Relaxed structures: Cd6SSe5

The amount of Ag in Cd6SSe5 was varied, by putting it in place of one Cd atom (site 2 of 4) in cells of 48 and 12 atoms. In each cell the atoms and the lattice relaxed.

Cd6SSe5 (R3), relaxed in r2SCAN+D3(BJ)-ATM:
{"group": "R3", "cell": {"a": 7.433, "c": 20.993}, "sites": [["Cd", "3a", 0, 0, 0.3355], ["Cd", "3a", 0, 0, 0.6643], ["Cd", "3a", 0, 0, 0.9966], ["Cd", "9b", 0.003, 0.6784, 0.8346], ["S", "3a", 0, 0, 0.875], ["Se", "3a", 0, 0, 0.2092], ["Se", "3a", 0, 0, 0.5389], ["Se", "9b", 0.0033, 0.6697, 0.7083]]}

Ag substituting for Cd (site 2 of 4) in Cd6SSe5 (R3), 4.17% Ag, relaxed in r2SCAN:
{"group": "R3", "cell": {"a": 14.902, "c": 21.073}, "sites": [["Ag", "3a", 0, 0, 0.3367], ["Cd", "3a", 0, 0, 0.0037], ["Cd", "3a", 0, 0, 0.6647], ["Cd", "9b", 0.0015, 0.1623, 0.1667], ["Cd", "9b", 0.0021, 0.6625, 0.1652], ["Cd", "9b", 0.0025, 0.5005, 0.0032], ["Cd", "9b", 0.0041, 0.1706, 0.4989], ["Cd", "9b", 0.1664, 0.833, 0.6686], ["Cd", "9b", 0.1664, 0.3351, 0.9976], ["Cd", "9b", 0.1676, 0.4953, 0.4985], ["S", "3a", 0, 0, 0.1249], ["S", "9b", 0.0005, 0.5, 0.125], ["Se", "3a", 0, 0, 0.4605], ["Se", "3a", 0, 0, 0.7909], ["Se", "9b", 0.0014, 0.1644, 0.2919], ["Se", "9b", 0.0015, 0.6672, 0.2916], ["Se", "9b", 0.1651, 0.4978, 0.292], ["Se", "9b", 0.1662, 0.3333, 0.1239], ["Se", "9b", 0.1664, 0.0013, 0.9581], ["Se", "9b", 0.1666, 0.8329, 0.794]]}

Ag substituting for Cd (site 2 of 4) in Cd6SSe5 (R3), 4.17% Ag, relaxed in PBEsol:
{"group": "R3", "cell": {"a": 14.764, "c": 20.896}, "sites": [["Ag", "3a", 0, 0, 0.3367], ["Cd", "3a", 0, 0, 0.004], ["Cd", "3a", 0, 0, 0.6647], ["Cd", "9b", 0.0017, 0.1623, 0.1668], ["Cd", "9b", 0.0022, 0.6624, 0.1652], ["Cd", "9b", 0.0027, 0.5004, 0.0032], ["Cd", "9b", 0.0042, 0.1705, 0.4989], ["Cd", "9b", 0.1662, 0.8329, 0.6688], ["Cd", "9b", 0.1662, 0.3352, 0.9975], ["Cd", "9b", 0.1677, 0.4951, 0.4985], ["S", "3a", 0, 0, 0.1251], ["S", "9b", 0.0006, 0.5, 0.1248], ["Se", "3a", 0, 0, 0.4597], ["Se", "3a", 0, 0, 0.7909], ["Se", "9b", 0.0014, 0.1633, 0.2922], ["Se", "9b", 0.0014, 0.6673, 0.2915], ["Se", "9b", 0.1651, 0.4978, 0.2919], ["Se", "9b", 0.1661, 0.3334, 0.1238], ["Se", "9b", 0.1665, 0.0014, 0.9581], ["Se", "9b", 0.1666, 0.8329, 0.7942]]}

Ag substituting for Cd (site 2 of 4) in Cd6SSe5 (R3), 4.17% Ag, relaxed in r2SCAN+D3(BJ)-ATM:
{"group": "R3", "cell": {"a": 14.833, "c": 21.002}, "sites": [["Ag", "3a", 0, 0, 0.3374], ["Cd", "3a", 0, 0, 0.0036], ["Cd", "3a", 0, 0, 0.6645], ["Cd", "9b", 0.0017, 0.1623, 0.1666], ["Cd", "9b", 0.0023, 0.6626, 0.1653], ["Cd", "9b", 0.0028, 0.5007, 0.0033], ["Cd", "9b", 0.004, 0.1707, 0.499], ["Cd", "9b", 0.1664, 0.833, 0.6689], ["Cd", "9b", 0.1665, 0.3352, 0.9974], ["Cd", "9b", 0.1677, 0.4953, 0.4985], ["S", "3a", 0, 0, 0.1247], ["S", "9b", 0.0006, 0.5, 0.1249], ["Se", "3a", 0, 0, 0.4609], ["Se", "3a", 0, 0, 0.7907], ["Se", "9b", 0.0015, 0.164, 0.2918], ["Se", "9b", 0.0016, 0.6672, 0.2915], ["Se", "9b", 0.165, 0.4975, 0.292], ["Se", "9b", 0.1661, 0.3334, 0.1237], ["Se", "9b", 0.1665, 0.0013, 0.958], ["Se", "9b", 0.1666, 0.8329, 0.7942]]}

Ag substituting for Cd (site 2 of 4) in Cd6SSe5 (R3), 16.7% Ag, relaxed in r2SCAN:
12
Lattice="3.7084 -6.4232 0 -7.4169 0 0 3.7084 -2.1411 -7.0043" pbc="T T T"
Ag 0 -4.282 -6.966
Cd -3.708 -2.141 -6.948
Se 3.708 -6.423 -4.391
Se 0 -4.282 -4.357
S -3.708 -2.141 -4.387
Cd 1.2 -6.482 -3.516
Cd -2.505 -4.222 -3.516
Cd 1.305 -2.143 -3.516
Se 1.233 -6.463 -0.865
Se -2.505 -4.259 -0.865
Se 1.273 -2.124 -0.865
Cd 0 -4.282 -0.049

Ag substituting for Cd (site 2 of 4) in Cd6SSe5 (R3), 16.7% Ag, relaxed in PBEsol:
12
Lattice="3.6721 -6.3602 0 -7.3441 0 0 3.6721 -2.1201 -6.9399" pbc="T T T"
Ag 0 -4.24 -6.899
Cd -3.672 -2.12 -6.887
Se 3.672 -6.36 -4.351
Se 0 -4.24 -4.33
S -3.672 -2.12 -4.35
Cd 1.187 -6.419 -3.481
Cd -2.48 -4.178 -3.481
Cd 1.293 -2.123 -3.481
Se 1.214 -6.412 -0.853
Se -2.487 -4.205 -0.853
Se 1.274 -2.103 -0.853
Cd 0 -4.24 -0.051

Ag substituting for Cd (site 2 of 4) in Cd6SSe5 (R3), 16.7% Ag, relaxed in r2SCAN+D3(BJ)-ATM:
12
Lattice="3.6886 -6.3888 0 -7.3772 0 0 3.6886 -2.1296 -6.9888" pbc="T T T"
Ag 0 -4.259 -6.937
Cd -3.689 -2.13 -6.93
Se 3.689 -6.389 -4.389
S -3.689 -2.13 -4.381
Se 0 -4.259 -4.342
Cd 1.196 -6.449 -3.506
Cd -2.495 -4.2 -3.506
Cd 1.299 -2.128 -3.506
Se 1.225 -6.433 -0.866
Se -2.496 -4.233 -0.866
Se 1.27 -2.111 -0.866
Cd 0 -4.259 -0.052
